Relaxed structures from a DFT study of In on Nb's site in LiNbO3 (R3c)

They can include metastable forms and reference structures, such as a clean host or a free molecule. Learned potentials proposed many of the starting structures, and made any amorphous part.

A periodic cell (InLi16Nb15O48, charge +1, atomic moments summing to 0.8 μB), relaxed in r2SCAN:
80
Lattice="-5.1376 -8.8986 0 -10.2753 0 0 -5.1376 -2.9662 -9.2559" pbc="T T T"
Li -7.721 -7.441 -9.243
Nb -18.001 -10.366 -8.583
Nb -15.392 -6.029 -8.603
Nb -10.239 -5.93 -8.57
Nb -12.89 -10.365 -8.521
O -14.443 -4.58 -7.83
O -9.403 -10.582 -7.738
O -14.589 -10.525 -7.657
O -17.32 -8.835 -7.67
O -14.39 -7.374 -7.682
O -9.241 -7.292 -7.687
O -11.913 -6.23 -7.681
O -6.979 -2.977 -7.742
O -11.881 -2.835 -7.695
O -6.753 -6.092 -7.646
O -9.675 -4.397 -7.63
O -12.102 -8.943 -7.542
Li -10.192 -8.876 -7.053
Li -12.662 -4.555 -7.107
Li -15.451 -8.882 -6.935
Li -7.848 -4.524 -6.895
In -5.261 -3.298 -6.707
Nb -12.851 -7.422 -6.227
Nb -7.701 -7.402 -6.236
Nb -10.327 -2.89 -6.25
O -8.468 -5.898 -5.386
O -13.527 -5.834 -5.375
O -11.474 -4.221 -5.39
O -16.147 -10.28 -5.34
O -13.837 -8.788 -5.342
O -8.711 -8.745 -5.319
O -11.18 -7.661 -5.312
O -16.307 -7.583 -5.34
O -6.252 -4.472 -5.336
O -8.703 -3.144 -5.329
O -4.05 -2.482 -5.074
O -5.229 -1.813 -5.04
Li -10.262 -5.842 -4.656
Li -5.143 -5.905 -4.624
Li -7.887 -1.52 -4.495
Li -7.641 -10.229 -4.449
Nb -7.636 -4.477 -3.983
Nb -15.403 -8.855 -3.917
Nb -10.197 -8.775 -3.831
Nb -12.792 -4.553 -3.847
O -11.919 -9.131 -3.12
O -9.421 -4.676 -3.084
O -4.267 -4.608 -3.102
O -12.228 -2.911 -3.067
O -7.025 -2.89 -3.097
O -9.287 -1.346 -3.05
O -6.78 -9.073 -2.997
O -14.711 -7.338 -3.031
O -9.491 -7.307 -2.962
O -11.855 -5.886 -3.017
O -6.74 -5.831 -2.992
O -4.128 -1.241 -2.885
Li -10.261 -2.972 -2.393
Li -5.117 -2.94 -2.351
Li -12.824 -7.479 -2.262
Li -7.64 -7.423 -2.24
Nb -10.194 -5.887 -1.591
Nb -5.154 -5.916 -1.617
Nb -7.689 -1.529 -1.631
Nb -2.555 -1.458 -1.548
O -13.473 -8.832 -0.809
O -11.24 -7.253 -0.751
O -10.996 -4.373 -0.759
O -8.671 -2.919 -0.812
O -8.4 -8.805 -0.729
O -6.136 -7.267 -0.704
O -13.744 -6.098 -0.741
O -8.567 -6.052 -0.657
O -5.808 -4.371 -0.749
O -3.529 -2.852 -0.692
O -11.125 -1.657 -0.726
O -6.031 -1.674 -0.718
Li -15.353 -8.87 -0.342
Li -10.312 -8.876 -0.024
Li -7.645 -4.413 0.001

A periodic cell (InLi16Nb15O48, charge +1, atomic moments summing to 0.9 μB), relaxed in r2SCAN:
80
Lattice="-5.1376 -8.8986 0 -10.2753 0 0 -5.1376 -2.9662 -9.2559" pbc="T T T"
Li -7.826 -7.484 -9.212
Li -12.852 -7.404 -9.18
Li -10.164 -3.006 -9.194
Nb -17.692 -10.417 -8.761
Nb -15.557 -6.076 -8.717
Nb -12.826 -10.365 -8.478
Nb -10.291 -5.897 -8.504
O -14.558 -2.932 -8.228
O -14.453 -4.26 -7.769
O -17.379 -8.897 -7.66
O -12.189 -8.771 -7.654
O -11.816 -2.866 -7.657
O -14.535 -10.534 -7.642
O -9.31 -7.285 -7.637
O -14.438 -7.159 -7.643
O -11.955 -6.055 -7.625
O -6.835 -6.087 -7.646
O -9.567 -4.373 -7.643
O -6.776 -2.793 -7.533
Li -15.423 -8.879 -6.915
Li -7.7 -4.433 -6.948
Li -10.433 -8.683 -6.764
Li -12.737 -4.377 -6.775
Nb -7.746 -7.417 -6.214
Nb -12.874 -7.341 -6.203
Nb -10.254 -2.949 -6.197
In -5.213 -2.968 -6.075
O -11.005 -10.096 -5.366
O -8.702 -8.796 -5.352
O -13.863 -8.73 -5.351
O -16.334 -7.606 -5.357
O -16.1 -10.314 -5.331
O -11.197 -7.508 -5.322
O -8.457 -5.905 -5.3
O -13.562 -5.834 -5.308
O -6.188 -4.556 -5.291
O -11.233 -4.313 -5.311
O -13.618 -3.129 -5.287
O -8.575 -3.128 -5.324
Li -12.852 -10.318 -4.701
Li -10.326 -5.907 -4.687
Li -15.391 -5.992 -4.584
Li -12.832 -1.484 -4.632
Nb -7.594 -4.478 -3.995
Nb -10.306 -8.957 -3.943
Nb -15.431 -8.884 -3.932
Nb -12.886 -4.355 -3.905
O -6.964 -2.89 -3.069
O -6.802 -9.079 -2.991
O -11.953 -9.043 -3.032
O -14.787 -7.347 -3
O -9.557 -7.332 -3.045
O -11.859 -5.781 -3.005
O -9.38 -4.553 -3.02
O -4.25 -4.634 -2.955
O -12.137 -2.888 -2.96
O -4.154 -1.365 -3.004
O -9.281 -1.325 -3.029
O -6.773 -5.815 -2.932
Li -12.877 -7.397 -2.491
Li -10.268 -2.895 -2.431
Li -7.687 -7.45 -2.233
Li -5.101 -2.983 -2.238
Nb -10.124 -5.888 -1.842
Nb -7.639 -1.56 -1.672
Nb -5.185 -5.895 -1.558
Nb -2.607 -1.478 -1.58
O -13.415 -8.79 -0.883
Li -15.399 -8.87 -0.739
O -8.372 -8.828 -0.69
O -11.156 -7.312 -0.71
O -6.174 -7.278 -0.691
O -8.637 -6.083 -0.697
O -11.016 -4.428 -0.685
O -5.85 -4.357 -0.686
O -8.708 -2.798 -0.726
O -3.568 -2.85 -0.692
O -6.004 -1.654 -0.711
O -11.171 -1.632 -0.688
O -13.851 -6.201 -0.554

A periodic cell (InLi38Nb37O114, charge -2), relaxed in r2SCAN:
190
Lattice="7.7065 10.3818 4.6279 12.8441 -1.4831 -4.6279 -5.1376 11.8649 -4.6279" pbc="T T T"
Li 7.705 10.381 -9.207
O 8.44 8.914 -7.716
O 6.068 10.479 -7.716
O 8.609 11.752 -7.716
Li 5.169 8.884 -6.904
Li 10.271 8.928 -6.901
Li 7.681 13.328 -6.903
In 7.706 10.382 -6.268
Nb 10.27 5.936 -6.235
Nb 2.575 10.384 -6.235
Nb 10.274 14.824 -6.235
O 12.163 3.02 -5.368
O 9.275 4.563 -5.367
O 6.792 5.748 -5.366
O 11.95 5.749 -5.37
O 4.392 7.434 -5.351
O 1.572 9.025 -5.369
O 11.916 8.985 -5.35
O -0.899 10.205 -5.368
O 1.882 11.934 -5.368
O 12.178 11.908 -5.366
O 4.149 13.492 -5.366
O 6.811 14.728 -5.35
O 11.962 14.651 -5.368
O 9.598 16.374 -5.37
O 11.854 17.923 -5.368
O 9.592 7.446 -5.334
O 6.603 8.892 -5.318
O 4.22 10.22 -5.332
O 9.548 10.173 -5.317
O 6.966 12.083 -5.318
O 9.307 13.483 -5.333
Li 10.279 2.97 -4.616
Li 2.563 7.429 -4.602
Li 7.684 7.416 -4.631
Li 12.836 7.405 -4.601
Li 10.286 11.847 -4.631
Li 0.001 11.861 -4.616
Li 5.148 11.886 -4.633
Li 7.721 16.314 -4.601
Li 12.839 16.317 -4.616
Nb 5.227 8.893 -3.952
Nb 10.235 8.98 -3.952
Nb 7.656 13.273 -3.952
Nb 10.269 -0.003 -3.913
Nb 7.703 4.456 -3.929
Nb 12.876 4.456 -3.942
Nb -0.011 8.867 -3.943
Nb 2.575 13.346 -3.929
Nb 12.838 13.343 -3.929
Nb -2.569 13.354 -3.912
Nb 10.252 17.822 -3.942
Nb 15.418 17.793 -3.912
O 8.575 -0.164 -3.053
O 10.95 1.555 -3.05
O 3.565 3.079 -3.052
O 8.692 3.099 -3.057
O 13.846 3.082 -3.051
O 6.026 4.275 -3.052
O 11.182 4.278 -3.067
O 13.547 5.988 -3.055
O 0.981 7.521 -3.055
O 11.314 7.547 -3.06
O -1.686 8.715 -3.052
O 3.447 8.675 -3.06
O 0.682 10.424 -3.067
O 16.102 10.447 -3.051
O -1.561 11.986 -3.05
O 13.835 11.981 -3.052
O 0.905 13.171 -3.057
O -1.862 14.902 -3.053
O 3.257 14.891 -3.052
O 8.358 14.925 -3.06
O 13.521 14.877 -3.056
O 11.255 16.445 -3.068
O 16.405 16.409 -3.053
O 3.452 17.621 -3.052
O 8.59 17.638 -3.055
O 13.728 17.605 -3.05
O 10.958 19.349 -3.051
O 5.833 1.545 -3.046
O 3.256 5.958 -3.03
O 8.389 5.994 -3.047
O 6.112 7.506 -2.985
O 8.593 8.721 -3.025
O 13.762 8.74 -3.031
O 5.825 10.444 -3.025
O 10.995 10.439 -2.984
O 3.565 11.986 -3.047
O 8.701 11.981 -3.026
O 6.012 13.201 -2.984
O 11.165 13.167 -3.047
O 16.295 13.179 -3.046
O 0.989 16.423 -3.046
O 6.1 16.448 -3.031
Li 7.715 1.496 -2.305
Li 0.011 5.93 -2.303
Li 5.136 5.921 -2.287
Li 15.41 5.943 -2.303
Li 10.289 5.96 -2.34
Li 2.586 10.357 -2.34
Li 7.707 10.382 -2.292
Li 12.855 10.387 -2.287
Li 0.006 14.818 -2.305
Li 5.128 14.839 -2.287
Li 10.245 14.83 -2.34
Li 15.398 14.833 -2.305
Li 7.699 19.273 -2.303
Nb 0.01 2.964 -1.606
Nb 5.141 2.965 -1.611
Nb 10.297 2.99 -1.614
Nb 7.701 7.41 -1.6
Nb 12.791 7.423 -1.64
Nb 17.978 7.425 -1.607
Nb 2.602 7.457 -1.64
Nb 0.009 11.835 -1.614
Nb 5.136 11.872 -1.6
Nb 10.283 11.863 -1.6
Nb 15.411 11.869 -1.611
Nb 2.566 16.311 -1.611
Nb 7.726 16.265 -1.639
Nb 12.813 16.321 -1.614
Nb 5.131 20.756 -1.607
O 1.696 2.798 -0.752
O 1.576 6.071 -0.75
O 14.505 7.229 -0.75
O 17.28 8.97 -0.753
O 7.038 17.848 -0.75
O 4.142 19.379 -0.753
O 1.89 0.058 -0.736
O 4.159 1.6 -0.748
O 6.818 2.799 -0.736
O 4.46 4.511 -0.734
O 9.577 4.528 -0.747
O 6.728 6.041 -0.711
O 11.847 6.048 -0.73
O 4.251 7.233 -0.721
O 9.387 7.25 -0.734
O 1.883 8.963 -0.73
O 7.022 8.956 -0.719
O 12.162 8.965 -0.721
O 4.153 10.493 -0.734
O 9.283 10.503 -0.72
O 14.414 10.507 -0.735
O 19.556 10.508 -0.736
O 1.701 11.69 -0.747
O 6.814 11.689 -0.719
O 11.954 11.707 -0.711
O 17.086 11.702 -0.748
O 4.436 13.399 -0.711
O 9.579 13.404 -0.734
O 14.719 13.405 -0.736
O 1.582 14.943 -0.736
O 6.706 14.949 -0.721
O 11.841 14.93 -0.747
O 4.245 16.13 -0.735
O 9.389 16.136 -0.73
O 1.874 17.845 -0.748
O 1.673 20.582 -0.736
Li 7.711 4.446 0.012
Li 2.577 4.468 -0.005
Li 5.139 8.896 0.012
Li 10.277 8.902 0.012
Li 15.394 8.897 -0.006
Li 2.563 13.347 0.012
Li 7.703 13.35 0.012
Li 12.846 13.355 0.013
Li 5.149 17.783 -0.005
Nb 5.139 5.932 0.713
Nb 10.268 5.933 0.698
Nb 2.572 10.387 0.698
Nb 7.706 10.382 0.71
Nb 12.843 10.384 0.713
Nb 5.135 14.83 0.713
Nb 10.277 14.825 0.698
O 3.465 5.768 1.579
O 5.827 7.475 1.583
O 10.955 7.481 1.571
O 3.569 9.019 1.57
O 8.691 9.015 1.584
O 13.823 9.017 1.579
O 6.029 10.213 1.584
O 11.163 10.209 1.583
O 8.398 11.919 1.585
O 6.128 13.464 1.583
O 8.594 14.646 1.571
O 5.83 16.362 1.579
Li 7.702 7.409 2.331
Li 5.134 11.872 2.331
Li 10.283 11.866 2.332

A periodic cell (InLi38Nb37O114, charge +2), relaxed in r2SCAN:
190
Lattice="7.7065 10.3818 4.6279 12.8441 -1.4831 -4.6279 -5.1376 11.8649 -4.6279" pbc="T T T"
O 8.624 9.099 -7.91
O 6.145 10.531 -7.616
Li 5.177 8.891 -6.909
Li 10.363 8.966 -6.871
Li 7.615 13.529 -6.77
Nb 10.301 5.999 -6.272
Nb 2.623 10.365 -6.259
Nb 10.262 14.847 -6.231
In 7.631 10.326 -6.093
O 12.159 3.026 -5.367
O 9.278 4.585 -5.405
O 6.793 5.744 -5.393
O 11.938 5.768 -5.364
O 9.577 7.487 -5.378
O 1.583 9.036 -5.372
O 11.907 9.007 -5.371
O -0.887 10.197 -5.384
O 9.535 10.206 -5.381
O 1.925 11.942 -5.387
O 12.193 11.922 -5.375
O 6.993 12.136 -5.395
O 4.15 13.492 -5.379
O 9.284 13.464 -5.401
O 11.947 14.63 -5.379
O 6.791 14.744 -5.366
O 9.588 16.375 -5.357
O 11.842 17.884 -5.37
O 4.371 7.42 -5.34
O 6.583 8.781 -5.328
O 4.253 10.218 -5.341
Li 0.117 11.744 -4.673
Li 5.167 11.896 -4.664
Li 10.289 11.867 -4.683
Li 10.294 2.954 -4.648
Li 2.556 7.43 -4.603
Li 7.688 7.379 -4.632
Li 12.824 7.431 -4.599
Li 12.757 16.248 -4.623
Li 7.731 16.312 -4.613
O -4.254 11.782 -4.065
Nb -2.188 13.42 -4.145
Nb 15.291 17.662 -4.115
Nb 7.798 4.47 -4.027
Nb 0.014 8.875 -3.951
Nb 10.232 8.986 -3.957
Nb 2.562 13.306 -3.963
Nb 10.32 -0.04 -3.91
Nb 12.861 4.474 -3.932
Nb 5.2 8.885 -3.929
Nb 7.671 13.29 -3.936
Nb 12.836 13.339 -3.914
Nb 10.254 17.817 -3.935
O 8.616 -0.183 -3.057
O 5.836 1.553 -3.065
O 10.971 1.569 -3.069
O 8.683 3.098 -3.079
O 13.838 3.081 -3.063
O 6.039 4.335 -3.077
O 11.161 4.291 -3.083
O 8.387 6.005 -3.074
O 0.98 7.521 -3.056
O 11.301 7.582 -3.07
O -1.673 8.731 -3.061
O 3.443 8.678 -3.056
O 0.679 10.448 -3.087
O 0.899 13.184 -3.076
O -1.85 14.881 -3.052
O 3.27 14.896 -3.071
O 8.367 14.917 -3.076
O 13.517 14.898 -3.08
O 0.992 16.422 -3.053
O 11.273 16.445 -3.072
O 16.393 16.539 -3.069
O 3.462 17.638 -3.053
O 8.599 17.618 -3.051
O 13.746 17.652 -3.054
O 3.577 3.081 -3.045
O 3.245 5.963 -3.035
O 13.536 6 -3.05
O 6.105 7.51 -2.971
O 8.591 8.729 -3.039
O 13.763 8.741 -3.025
O 5.839 10.442 -3.046
O 16.106 10.448 -3.042
O 10.988 10.453 -3.016
O -1.594 12.006 -3.045
O 3.562 11.99 -3.047
O 8.69 11.972 -3.043
O 13.832 11.986 -3.044
O 6.016 13.183 -3.017
O 11.155 13.175 -3.044
O 16.299 13.18 -3.045
O 6.098 16.431 -3.048
O 10.976 19.344 -3.049
Li 10.3 5.991 -2.405
Li 10.247 14.84 -2.358
Li 15.393 14.857 -2.351
Li 7.734 1.455 -2.346
Li 0.013 5.932 -2.312
Li 15.382 5.938 -2.322
Li 5.104 5.989 -2.317
Li 2.582 10.351 -2.349
Li 7.712 10.374 -2.313
Li 12.851 10.39 -2.294
Li 5.16 14.8 -2.292
Li 7.8 19.234 -2.31
Li 0.02 14.839 -2.25
Nb 5.277 3.121 -1.766
Nb 5.242 20.507 -1.798
Nb 10.293 2.95 -1.661
Nb 2.605 16.211 -1.684
Nb -0.014 2.995 -1.619
Nb 7.694 7.39 -1.614
Nb 12.801 7.428 -1.629
Nb 17.903 7.393 -1.639
Nb 2.575 7.452 -1.625
Nb 0.02 11.85 -1.613
Nb 5.13 11.865 -1.611
Nb 10.282 11.876 -1.623
Nb 15.42 11.863 -1.595
Nb 7.721 16.27 -1.632
Nb 12.803 16.323 -1.606
O 4.286 1.542 -0.79
O 6.83 2.804 -0.755
O 9.537 4.517 -0.769
O 11.837 6.045 -0.757
O 1.549 6.063 -0.755
O 19.518 10.519 -0.77
O 7.041 17.853 -0.763
O 4.151 19.36 -0.792
O 1.665 20.543 -0.797
O 4.436 4.46 -0.733
O 6.718 6.027 -0.724
O 4.236 7.199 -0.733
O 9.379 7.247 -0.734
O 14.506 7.233 -0.744
O 7.017 8.941 -0.714
O 17.307 8.939 -0.715
O 1.883 8.967 -0.723
O 12.153 8.963 -0.706
O 4.166 10.492 -0.731
O 9.287 10.495 -0.742
O 14.405 10.509 -0.722
O 1.709 11.695 -0.742
O 6.82 11.695 -0.724
O 11.93 11.687 -0.699
O 17.078 11.693 -0.726
O 4.452 13.404 -0.723
O 9.573 13.386 -0.714
O 14.716 13.41 -0.736
O 1.59 14.946 -0.738
O 11.841 14.922 -0.741
O 6.702 14.953 -0.725
O 4.234 16.142 -0.734
O 9.379 16.116 -0.723
O 1.843 17.815 -0.749
O 1.853 -0.06 -0.566
O 1.617 2.659 -0.592
Li 10.263 8.894 -0.163
Li 12.845 13.33 -0.1
Li 7.67 4.442 -0.012
Li 2.524 4.492 0
Li 5.122 8.856 -0.022
Li 15.402 8.91 -0.008
Li 2.575 13.348 0.032
Li 7.696 13.361 -0.006
Li 5.168 17.773 0.003
Nb 10.222 5.801 0.596
Nb 7.701 10.384 0.632
Nb 5.122 5.916 0.702
Nb 2.559 10.408 0.691
Nb 12.844 10.375 0.719
Nb 5.129 14.832 0.713
Nb 10.292 14.836 0.688
O 11.021 7.417 1.524
O 3.447 5.746 1.571
O 5.806 7.465 1.556
O 3.581 9.025 1.566
O 13.835 9.025 1.585
O 8.703 9.061 1.627
O 8.384 11.868 1.644
O 6.142 13.474 1.589
O 8.623 14.606 1.615
O 5.804 16.385 1.565
O 6.101 10.215 1.657
O 11.16 10.221 1.658
Li 10.285 11.895 1.982
Li 7.668 7.43 2.181
Li 5.129 11.878 2.332
Li 7.578 10.364 3.462

A periodic cell (InLi38Nb37O114, charge +4, atomic moments summing to 1.7 μB), relaxed in r2SCAN:
190
Lattice="7.7065 10.3818 4.6279 12.8441 -1.4831 -4.6279 -5.1376 11.8649 -4.6279" pbc="T T T"
O 8.617 8.835 -7.774
O 5.882 10.373 -7.77
O 8.613 11.743 -7.596
Li 7.747 13.417 -7.224
Li 10.418 8.803 -7.098
Li 4.975 8.825 -7.018
In 7.578 10.207 -6.706
Nb 10.287 5.927 -6.251
Nb 2.592 10.381 -6.207
Nb 10.273 14.852 -6.232
O 12.164 3.032 -5.352
O 4.521 7.515 -5.363
O 9.602 7.57 -5.392
O 4.293 10.187 -5.363
O 12.175 11.965 -5.353
O 6.802 14.799 -5.421
O 9.287 4.603 -5.343
O 6.837 5.75 -5.337
O 11.938 5.791 -5.328
O 1.597 9.019 -5.324
O 11.714 9.112 -5.341
O -0.886 10.209 -5.329
O 1.897 11.915 -5.328
O 4.173 13.452 -5.323
O 9.217 13.481 -5.292
O 11.916 14.654 -5.32
O 9.578 16.385 -5.342
O 11.849 17.92 -5.331
O 6.871 8.895 -5.218
O 7.361 11.655 -5.007
Li 10.286 3.021 -4.715
Li 7.726 16.543 -4.654
Li 7.788 7.325 -4.565
Li 2.565 7.397 -4.598
Li 12.904 7.417 -4.641
Li -0.003 11.858 -4.62
Li 10.464 12.107 -4.573
Li 12.832 16.317 -4.648
Li 4.971 11.819 -4.475
O 8.306 11.1 -4.182
Nb 7.578 13.791 -4.058
Nb 7.653 4.473 -3.952
Nb 15.44 17.732 -3.959
Nb 10.203 0.021 -3.946
Nb 12.825 4.471 -3.909
Nb 10.323 8.733 -3.875
Nb 0.04 8.902 -3.902
Nb 5.087 8.856 -3.865
Nb -2.572 13.351 -3.912
Nb 2.545 13.361 -3.908
Nb 12.892 13.365 -3.91
Nb 10.284 17.784 -3.9
O 10.781 10.484 -3.176
O 8.671 3.038 -3.065
O 11.136 4.239 -3.07
O -1.649 8.672 -3.051
O 8.556 8.701 -3.111
O 13.697 8.697 -3.066
O 5.819 10.435 -3.064
O 8.509 11.961 -3.135
O 11.154 13.137 -3.062
O 6.06 13.197 -3.101
O 6.168 16.413 -3.064
O 16.421 16.388 -3.052
O 8.54 -0.163 -3.05
O 5.803 1.53 -3.031
O 3.567 3.08 -3.039
O 13.841 3.12 -3.032
O 6.03 4.266 -3.03
O 3.245 5.977 -3.031
O 8.393 5.972 -3.039
O 13.515 5.998 -3.013
O 1 7.525 -3.026
O 6.087 7.513 -2.985
O 11.246 7.455 -2.978
O 3.429 8.727 -3.014
O 0.66 10.445 -2.99
O 16.074 10.438 -3.039
O -1.603 11.991 -3.009
O 3.569 11.998 -3.034
O 13.82 11.983 -3.02
O 0.875 13.174 -3.019
O 16.31 13.153 -3.045
O -1.91 14.888 -3.004
O 3.247 14.888 -3.031
O 13.548 14.916 -3.031
O 8.486 14.953 -2.987
O 0.985 16.424 -3.02
O 11.306 16.449 -3.013
O 3.468 17.603 -3.035
O 8.6 17.622 -3.031
O 13.802 17.676 -2.984
O 10.914 19.346 -3.035
O 10.989 1.447 -2.941
Li 7.622 1.443 -2.304
Li 0.014 5.918 -2.303
Li 5.105 5.91 -2.261
Li 15.418 5.921 -2.304
Li 2.55 10.392 -2.27
Li 12.879 10.351 -2.328
Li -0.014 14.844 -2.295
Li 10.334 14.81 -2.26
Li 15.448 14.806 -2.316
Li 5.121 14.857 -2.259
Li 7.716 19.279 -2.284
Li 10.275 5.874 -2.228
Li 7.59 10.21 -2.132
Nb 10.099 2.97 -1.711
Nb -0.006 2.973 -1.607
Nb 5.118 2.955 -1.586
Nb 2.559 7.395 -1.575
Nb 7.691 7.365 -1.582
Nb 12.902 7.431 -1.567
Nb 17.973 7.414 -1.597
Nb 10.386 11.823 -1.576
Nb 0.001 11.901 -1.6
Nb 5.138 11.861 -1.6
Nb 15.404 11.85 -1.599
Nb 2.584 16.308 -1.604
Nb 12.861 16.305 -1.609
Nb 7.706 16.364 -1.551
Nb 5.161 20.752 -1.599
O 12.162 8.988 -0.76
O 17.27 8.977 -0.784
O 9.29 10.493 -0.778
O 6.84 11.672 -0.772
O 9.603 13.367 -0.792
O 4.156 19.366 -0.781
O 1.904 0.063 -0.738
O 4.145 1.601 -0.694
O 1.658 2.784 -0.701
O 6.821 2.769 -0.73
O 4.447 4.495 -0.709
O 9.588 4.492 -0.734
O 1.553 6.05 -0.708
O 6.714 6.022 -0.697
O 11.838 6.093 -0.727
O 4.236 7.215 -0.71
O 9.375 7.22 -0.72
O 14.547 7.25 -0.698
O 7.033 8.935 -0.732
O 1.892 8.958 -0.719
O 4.148 10.52 -0.709
O 14.429 10.49 -0.713
O 19.546 10.519 -0.718
O 1.644 11.679 -0.704
O 12.006 11.692 -0.724
O 17.09 11.712 -0.718
O 4.481 13.412 -0.743
O 14.731 13.407 -0.731
O 1.574 14.955 -0.699
O 6.723 14.97 -0.725
O 11.871 14.964 -0.722
O 4.253 16.132 -0.722
O 9.391 16.143 -0.706
O 1.872 17.843 -0.726
O 7.014 17.89 -0.715
O 1.675 20.564 -0.742
Li 2.548 4.449 0.015
Li 7.693 4.44 0.045
Li 5.15 8.88 0.024
Li 10.278 8.888 0.02
Li 15.432 8.891 0.03
Li 2.592 13.338 0.019
Li 7.719 13.341 -0.016
Li 5.154 17.804 0.009
Li 12.858 13.341 0.056
Nb 5.131 5.921 0.735
Nb 10.286 5.934 0.729
Nb 12.87 10.34 0.747
Nb 2.57 10.365 0.723
Nb 7.721 10.38 0.711
Nb 5.145 14.827 0.723
Nb 10.273 14.825 0.715
O 3.451 5.744 1.627
O 5.806 7.466 1.59
O 10.98 7.465 1.588
O 3.552 9.007 1.589
O 8.715 9.026 1.578
O 13.83 8.992 1.63
O 6.048 10.194 1.584
O 11.172 10.189 1.574
O 8.395 11.914 1.593
O 6.132 13.458 1.579
O 8.6 14.637 1.573
O 5.828 16.361 1.631
Li 7.712 7.425 2.293
Li 5.138 11.845 2.3
Li 10.272 11.844 2.323
Li 7.707 10.374 4.214
